Relaxed structures: VNiSi

Films of VNiSi with (010) faces were cut to different thicknesses. Each has the bulk's composition, and bare surfaces. The in-plane lattice was held at the bulk's, and all atoms relaxed.

The (010) surface of VNiSi (Pnma), 3.5 Å film, spin-polarized, relaxed in PBEsol:
12
Lattice="6.8593 0 0 0 5.9218 0 0 0 14.7517" pbc="T T F"
Si 3.785 1.276 6.306
Ni 6.371 1.866 6.327
Si 6.504 4.237 6.306
Ni 3.918 4.827 6.327
V 1.482 0.043 6.94
V 1.948 3.004 6.94
V 4.912 2.918 7.812
V 5.377 5.879 7.812
Ni 2.942 1.095 8.424
Si 0.356 1.685 8.446
Ni 0.488 4.056 8.424
Si 3.074 4.645 8.446

The (010) surface of VNiSi (Pnma), 3.5 Å film, spin-polarized, relaxed in r2SCAN (doubtful):
12
Lattice="6.8852 0 0 0 5.9707 0 0 0 14.7517" pbc="T T F"
Si 3.839 1.238 6.31
Ni 6.374 1.85 6.347
Si 6.489 4.223 6.31
Ni 3.954 4.836 6.347
V 1.46 0.034 6.898
V 1.983 3.019 6.898
V 4.902 2.952 7.853
V 5.425 5.937 7.853
Ni 2.932 1.135 8.404
Si 0.396 1.748 8.442
Ni 0.511 4.12 8.404
Si 3.046 4.733 8.442

The (010) surface of VNiSi (Pnma), 5.3 Å film, spin-polarized, relaxed in PBEsol (doubtful):
18
Lattice="6.8593 0 0 0 5.9218 0 0 0 16.5034" pbc="T T F"
Si 4.25 1.396 6.366
Si 6.039 4.357 6.366
Ni 6.397 2.118 6.564
Ni 3.892 5.079 6.564
V 2.215 2.781 6.662
V 1.214 5.742 6.662
V 5.644 0.084 8.252
Ni 3.032 0.883 8.252
Si 0.818 1.583 8.252
V 4.645 3.045 8.252
Ni 0.397 3.844 8.252
Si 2.612 4.544 8.252
V 2.215 2.781 9.842
V 1.214 5.742 9.842
Ni 6.397 2.118 9.94
Ni 3.892 5.079 9.94
Si 4.25 1.396 10.138
Si 6.039 4.357 10.138

The (010) surface of VNiSi (Pnma), 5.3 Å film, spin-polarized, relaxed in r2SCAN (doubtful):
18
Lattice="6.8852 0 0 0 5.9707 0 0 0 16.5034" pbc="T T F"
Si 4.267 1.349 6.355
Si 6.061 4.334 6.355
Ni 6.394 2.124 6.52
Ni 3.934 5.109 6.52
V 2.204 2.84 6.602
V 1.239 5.825 6.602
V 5.625 0.084 8.252
Ni 3.018 0.927 8.252
Si 0.757 1.628 8.252
V 4.702 3.07 8.252
Ni 0.425 3.912 8.252
Si 2.686 4.614 8.252
V 2.204 2.84 9.901
V 1.239 5.825 9.901
Ni 6.394 2.124 9.984
Ni 3.934 5.109 9.984
Si 4.267 1.349 10.149
Si 6.061 4.334 10.149

The (010) surface of VNiSi (Pnma), 7.0 Å film, spin-polarized, relaxed in PBEsol:
24
Lattice="6.8593 0 0 0 5.9218 0 0 0 18.2551" pbc="T T F"
Si 4.263 1.364 6.347
Si 6.026 4.325 6.347
Ni 6.426 2.097 6.606
Ni 3.863 5.058 6.606
V 2.256 2.797 6.667
V 1.174 5.758 6.667
V 5.693 0.134 8.158
Ni 3.017 0.874 8.246
V 4.596 3.094 8.158
Ni 0.413 3.834 8.246
Si 0.887 1.596 8.309
Si 2.543 4.557 8.309
Si 4.317 1.365 9.946
Si 5.972 4.326 9.946
Ni 6.446 2.087 10.009
Ni 3.842 5.048 10.009
V 2.263 2.827 10.097
V 1.166 5.788 10.097
V 5.685 0.164 11.588
Ni 2.996 0.864 11.649
V 4.604 3.125 11.588
Ni 0.433 3.825 11.649
Si 0.834 1.597 11.908
Si 2.596 4.558 11.908

The (010) surface of VNiSi (Pnma), 7.0 Å film, spin-polarized, relaxed in r2SCAN (doubtful):
24
Lattice="6.8852 0 0 0 5.9707 0 0 0 18.2551" pbc="T T F"
Si 4.284 1.364 6.301
Si 6.044 4.35 6.301
Ni 6.44 2.127 6.541
Ni 3.888 5.112 6.541
V 2.227 2.82 6.583
V 1.215 5.806 6.583
V 5.638 0.13 8.142
V 4.69 3.116 8.142
Ni 3.02 0.904 8.231
Ni 0.422 3.89 8.231
Si 0.838 1.609 8.262
Si 2.604 4.594 8.262
Si 4.281 1.377 9.993
Ni 6.463 2.081 10.024
Si 6.047 4.362 9.993
Ni 3.865 5.066 10.024
V 2.195 2.855 10.113
V 1.248 5.84 10.113
V 5.67 0.165 11.672
Ni 2.997 0.858 11.714
V 4.658 3.15 11.672
Ni 0.446 3.844 11.714
Si 0.841 1.621 11.954
Si 2.601 4.606 11.954
